Relaxed structures: CaTi2O5

In CaTi2O5, a fraction x of the Ti atoms was replaced by Pb. Every composition used one cell of 16 atoms with 4 of these sites, and the atoms and the lattice relaxed.

CaTi2O5 (P-1), relaxed in PBEsol (Quantum ESPRESSO):
{"group": "P-1", "cell": {"a": 5.412, "b": 5.773, "c": 7.136, "alpha": 106.87, "beta": 99.53, "gamma": 108.1}, "sites": [["Ca", "2i", 0.3448, 0.7051, 0.2266], ["O", "2i", 0.0505, 0.6654, 0.8749], ["O", "2i", 0.0998, 0.9672, 0.2536], ["O", "2i", 0.2812, 0.3578, 0.6181], ["O", "2i", 0.2869, 0.8689, 0.582], ["O", "2i", 0.385, 0.2049, 0.0303], ["Ti", "1a", 0, 0, 0], ["Ti", "1b", 0, 0, 0.5], ["Ti", "2i", 0.3189, 0.6869, 0.7524]]}

Ca2Ti3PbO10 (P-1), relaxed in r2SCAN (VASP):
{"group": "P-1", "cell": {"a": 5.568, "b": 5.913, "c": 7.283, "alpha": 105.68, "beta": 99.44, "gamma": 108.15}, "sites": [["Ca", "2i", 0.3662, 0.6973, 0.2169], ["O", "2i", 0.043, 0.6389, 0.8579], ["O", "2i", 0.1052, 0.9346, 0.2598], ["O", "2i", 0.2705, 0.3498, 0.5928], ["O", "2i", 0.2824, 0.8875, 0.6043], ["O", "2i", 0.4171, 0.2474, 0.0525], ["Pb", "1a", 0, 0, 0], ["Ti", "1b", 0, 0, 0.5], ["Ti", "2i", 0.302, 0.6642, 0.7355]]}

CaTiPbO5 (P-1), relaxed in r2SCAN (VASP):
{"group": "P-1", "cell": {"a": 5.288, "b": 6.211, "c": 7.402, "alpha": 108.65, "beta": 93.06, "gamma": 112.86}, "sites": [["Ca", "2i", 0.3183, 0.698, 0.2129], ["O", "2i", 0.0418, 0.6851, 0.884], ["O", "2i", 0.1628, 0.0191, 0.2611], ["O", "2i", 0.2449, 0.8469, 0.5415], ["O", "2i", 0.3145, 0.3361, 0.6352], ["O", "2i", 0.3804, 0.1926, 0.9879], ["Pb", "2i", 0.3765, 0.7102, 0.7336], ["Ti", "1a", 0, 0, 0], ["Ti", "1b", 0, 0, 0.5]]}

Ca2TiPb3O10 (P-1), relaxed in r2SCAN (VASP):
{"group": "P-1", "cell": {"a": 5.403, "b": 6.333, "c": 7.558, "alpha": 108.95, "beta": 94.09, "gamma": 112.12}, "sites": [["Ca", "2i", 0.3133, 0.6923, 0.2061], ["O", "2i", 0.0365, 0.6852, 0.8891], ["O", "2i", 0.1838, 0.0278, 0.2513], ["O", "2i", 0.2597, 0.8227, 0.5317], ["O", "2i", 0.3364, 0.3612, 0.6569], ["O", "2i", 0.3725, 0.1699, 0.9736], ["Pb", "1b", 0, 0, 0.5], ["Pb", "2i", 0.3709, 0.7202, 0.7487], ["Ti", "1a", 0, 0, 0]]}

CaPb2O5 (P-1), relaxed in PBEsol (Quantum ESPRESSO):
{"group": "P-1", "cell": {"a": 5.693, "b": 6.348, "c": 7.746, "alpha": 109.36, "beta": 91.47, "gamma": 115.01}, "sites": [["Ca", "2i", 0.3591, 0.7158, 0.2608], ["O", "2i", 0.0008, 0.3472, 0.1425], ["O", "2i", 0.2071, 0.0156, 0.2572], ["O", "2i", 0.2694, 0.859, 0.5594], ["O", "2i", 0.3214, 0.3719, 0.6513], ["O", "2i", 0.4131, 0.1664, 0.9637], ["Pb", "1a", 0, 0, 0], ["Pb", "1b", 0, 0, 0.5], ["Pb", "2i", 0.3655, 0.7395, 0.7663]]}
